Relaxed structures: Ba2LaFe3O9

One point defect at a time was put into Ba2LaFe3O9: O vacancy (site 1 of 2); Fe vacancy (site 2 of 2); Ba vacancy. The perfect cell has 45 atoms. Its lattice was held, and the atoms relaxed.

A neutral O vacancy (site 1 of 2) in Ba2LaFe3O9 (P-3m1), 45-atom cell, spin-polarized, relaxed in r2SCAN:
{"group": "P-1", "cell": {"a": 8.769, "b": 8.769, "c": 8.769, "alpha": 66.6, "beta": 66.6, "gamma": 66.6}, "sites": [["Ba", "2i", 0.1162, 0.4445, 0.782], ["Ba", "2i", 0.2195, 0.8887, 0.5538], ["Ba", "2i", 0.4425, 0.7801, 0.1133], ["Fe", "1h", 0.5, 0.5, 0.5], ["Fe", "2i", 0.0553, 0.7339, 0.3819], ["Fe", "2i", 0.1682, 0.1726, 0.1633], ["Fe", "2i", 0.2745, 0.6116, 0.946], ["Fe", "2i", 0.3887, 0.0591, 0.7214], ["La", "1a", 0, 0, 0], ["La", "2i", 0.3536, 0.323, 0.3244], ["O", "1e", 0.5, 0.5, 0], ["O", "1f", 0.5, 0, 0.5], ["O", "2i", 0.0536, 0.7278, 0.8915], ["O", "2i", 0.0606, 0.2455, 0.3948], ["O", "2i", 0.1053, 0.9535, 0.2701], ["O", "2i", 0.1541, 0.6688, 0.1751], ["O", "2i", 0.1644, 0.1832, 0.6545], ["O", "2i", 0.2261, 0.3884, 0.0626], ["O", "2i", 0.2586, 0.5923, 0.4408], ["O", "2i", 0.2702, 0.1079, 0.9408], ["O", "2i", 0.328, 0.8355, 0.8332], ["O", "2i", 0.3848, 0.0678, 0.2257], ["O", "2i", 0.3986, 0.5586, 0.7163], ["O", "2i", 0.4491, 0.2798, 0.6033]]}

A neutral O vacancy (site 1 of 2) in Ba2LaFe3O9 (P-3m1), 45-atom cell, spin-polarized, relaxed in PBEsol:
{"group": "P-1", "cell": {"a": 8.62, "b": 8.62, "c": 8.62, "alpha": 66.59, "beta": 66.59, "gamma": 66.59}, "sites": [["Ba", "2i", 0.1115, 0.4467, 0.7799], ["Ba", "2i", 0.2212, 0.8858, 0.5559], ["Ba", "2i", 0.446, 0.782, 0.1148], ["Fe", "1h", 0.5, 0.5, 0.5], ["Fe", "2i", 0.0584, 0.7235, 0.3875], ["Fe", "2i", 0.1714, 0.1626, 0.1689], ["Fe", "2i", 0.2641, 0.6192, 0.9434], ["Fe", "2i", 0.3882, 0.0538, 0.7249], ["La", "1a", 0, 0, 0], ["La", "2i", 0.3227, 0.3253, 0.3521], ["O", "1f", 0.5, 0, 0.5], ["O", "1g", 0, 0.5, 0.5], ["O", "2i", 0.0437, 0.7329, 0.8917], ["O", "2i", 0.0648, 0.224, 0.3887], ["O", "2i", 0.1089, 0.9437, 0.2711], ["O", "2i", 0.1642, 0.1652, 0.6717], ["O", "2i", 0.1767, 0.6612, 0.1653], ["O", "2i", 0.2413, 0.391, 0.0653], ["O", "2i", 0.2714, 0.1079, 0.9465], ["O", "2i", 0.2789, 0.6037, 0.4464], ["O", "2i", 0.3348, 0.8269, 0.8407], ["O", "2i", 0.3874, 0.0619, 0.227], ["O", "2i", 0.405, 0.5575, 0.7366], ["O", "2i", 0.4397, 0.2807, 0.6036]]}

A neutral Fe vacancy (site 2 of 2) in Ba2LaFe3O9 (P-3m1), 45-atom cell, spin-polarized, relaxed in r2SCAN:
{"group": "R3", "cell": {"a": 9.629, "c": 20.344}, "sites": [["Ba", "3a", 0, 0, 0.2255], ["Ba", "3a", 0, 0, 0.5486], ["Ba", "3a", 0, 0, 0.8878], ["Ba", "9b", 0.0069, 0.3398, 0.1114], ["Fe", "3a", 0, 0, 0.0562], ["Fe", "3a", 0, 0, 0.7214], ["Fe", "9b", 0.0006, 0.3378, 0.2786], ["Fe", "9b", 0.0051, 0.6711, 0.8335], ["La", "9b", 0.001, 0.6755, 0.3345], ["O", "9b", 0.0001, 0.8035, 0.4461], ["O", "9b", 0.0002, 0.507, 0.8926], ["O", "9b", 0.003, 0.5076, 0.5569], ["O", "9b", 0.0067, 0.8356, 0.7737], ["O", "9b", 0.1478, 0.477, 0.995], ["O", "9b", 0.1632, 0.0008, 0.6663], ["O", "9b", 0.1662, 0.8325, 0.5608], ["O", "9b", 0.1664, 0.1619, 0.1076], ["O", "9b", 0.1675, 0.0063, 0.0002]]}

A neutral Fe vacancy (site 2 of 2) in Ba2LaFe3O9 (P-3m1), 45-atom cell, spin-polarized, relaxed in PBEsol:
{"group": "R3", "cell": {"a": 9.464, "c": 19.999}, "sites": [["Ba", "3a", 0, 0, 0.2153], ["Ba", "3a", 0, 0, 0.5544], ["Ba", "3a", 0, 0, 0.8918], ["Ba", "9b", 0.0005, 0.3274, 0.1117], ["Fe", "3a", 0, 0, 0.3875], ["Fe", "3a", 0, 0, 0.723], ["Fe", "9b", 0.0017, 0.3379, 0.9451], ["Fe", "9b", 0.0049, 0.6705, 0.4994], ["La", "9b", 0.0111, 0.6672, 0.6674], ["O", "9b", 0.0001, 0.5052, 0.5591], ["O", "9b", 0.0012, 0.1663, 0.3319], ["O", "9b", 0.002, 0.5042, 0.2252], ["O", "9b", 0.0048, 0.8338, 0.4407], ["O", "9b", 0.141, 0.6667, 0.7792], ["O", "9b", 0.1492, 0.482, 0.6624], ["O", "9b", 0.1623, 0.8275, 0.2262], ["O", "9b", 0.1672, 0.6711, 0.4425], ["O", "9b", 0.1674, 0.0027, 0.6668]]}

A neutral Ba vacancy in Ba2LaFe3O9 (P-3m1), 45-atom cell, spin-polarized, relaxed in r2SCAN:
{"group": "R3", "cell": {"a": 9.629, "c": 20.344}, "sites": [["Ba", "3a", 0, 0, 0.2216], ["Ba", "3a", 0, 0, 0.8872], ["Ba", "9b", 0.0035, 0.3361, 0.1138], ["Fe", "3a", 0, 0, 0.0556], ["Fe", "3a", 0, 0, 0.391], ["Fe", "3a", 0, 0, 0.7198], ["Fe", "9b", 0.0003, 0.6735, 0.5008], ["Fe", "9b", 0.0043, 0.3372, 0.2776], ["La", "9b", 0.0002, 0.6738, 0.665], ["O", "9b", 0.0003, 0.5034, 0.5601], ["O", "9b", 0.0004, 0.169, 0.668], ["O", "9b", 0.0007, 0.8305, 0.1075], ["O", "9b", 0.0032, 0.5068, 0.8928], ["O", "9b", 0.0036, 0.1694, 0.3333], ["O", "9b", 0.1601, 0.6672, 0.1049], ["O", "9b", 0.1622, 0.6669, 0.4404], ["O", "9b", 0.1643, 0.8274, 0.5593], ["O", "9b", 0.1683, 0.0038, 0.0003]]}

A neutral Ba vacancy in Ba2LaFe3O9 (P-3m1), 45-atom cell, spin-polarized, relaxed in PBEsol:
{"group": "R3", "cell": {"a": 9.464, "c": 19.999}, "sites": [["Ba", "3a", 0, 0, 0.5536], ["Ba", "3a", 0, 0, 0.8881], ["Ba", "9b", 0.0035, 0.3362, 0.7806], ["Fe", "3a", 0, 0, 0.0576], ["Fe", "3a", 0, 0, 0.3864], ["Fe", "3a", 0, 0, 0.722], ["Fe", "9b", 0.0002, 0.6727, 0.1674], ["Fe", "9b", 0.0047, 0.3378, 0.9443], ["La", "9b", 0, 0.673, 0.3317], ["O", "9b", 0.0002, 0.5045, 0.2263], ["O", "9b", 0.0002, 0.1681, 0.3344], ["O", "9b", 0.0006, 0.8298, 0.7743], ["O", "9b", 0.0016, 0.5055, 0.5591], ["O", "9b", 0.0028, 0.1686, 0.0001], ["O", "9b", 0.161, 0.667, 0.7728], ["O", "9b", 0.1621, 0.6668, 0.1073], ["O", "9b", 0.1637, 0.8286, 0.2256], ["O", "9b", 0.1682, 0.4985, 0.3334]]}
